Relaxed structures: Sn2CdHgS4

In Sn2CdHgS4, every S atom was replaced by Se or Te. Each began in the structure of Sn2CdHgS4, and the atoms and the lattice relaxed within its symmetry.

Sn2CdHgSe4 (P2/m), unstable to distortion according to a learned potential, relaxed in PBEsol (VASP):
{"group": "P2/m", "cell": {"a": 6.994, "b": 4.042, "c": 7.01, "beta": 90.01}, "sites": [["Cd", "1a", 0, 0, 0], ["Hg", "1f", 0, 0.5, 0.5], ["Se", "2m", 0.2412, 0, 0.6691], ["Se", "2n", 0.2344, 0.5, 0.1638], ["Sn", "1d", 0.5, 0, 0], ["Sn", "1h", 0.5, 0.5, 0.5]]}

Sn2CdHgTe4 (P2/m), relaxed in PBEsol (VASP):
{"group": "P2/m", "cell": {"a": 7.395, "b": 4.259, "c": 7.419, "beta": 90.03}, "sites": [["Cd", "1a", 0, 0, 0], ["Hg", "1e", 0.5, 0.5, 0], ["Sn", "1c", 0, 0, 0.5], ["Sn", "1h", 0.5, 0.5, 0.5], ["Te", "2m", 0.3308, 0, 0.2442], ["Te", "2n", 0.1654, 0.5, 0.7595]]}

Sn2CdHgSe4 (P2/m), held on the lattice of Sn2CdHgS4, relaxed in r2SCAN (VASP):
{"group": "P2/m", "cell": {"a": 6.34, "b": 3.639, "c": 9.038, "beta": 90.84}, "sites": [["Cd", "1a", 0, 0, 0], ["Hg", "1e", 0.5, 0.5, 0], ["Se", "2m", 0.3285, 0, 0.3172], ["Se", "2n", 0.1711, 0.5, 0.6827], ["Sn", "1c", 0, 0, 0.5], ["Sn", "1h", 0.5, 0.5, 0.5]]}

Sn2CdHgSe4 (P2/m), held on the lattice of Sn2CdHgS4, relaxed in PBEsol (VASP):
{"group": "P2/m", "cell": {"a": 6.292, "b": 3.61, "c": 8.589, "beta": 91.38}, "sites": [["Cd", "1a", 0, 0, 0], ["Hg", "1e", 0.5, 0.5, 0], ["Se", "2m", 0.3251, 0, 0.3022], ["Se", "2n", 0.1727, 0.5, 0.6983], ["Sn", "1c", 0, 0, 0.5], ["Sn", "1h", 0.5, 0.5, 0.5]]}
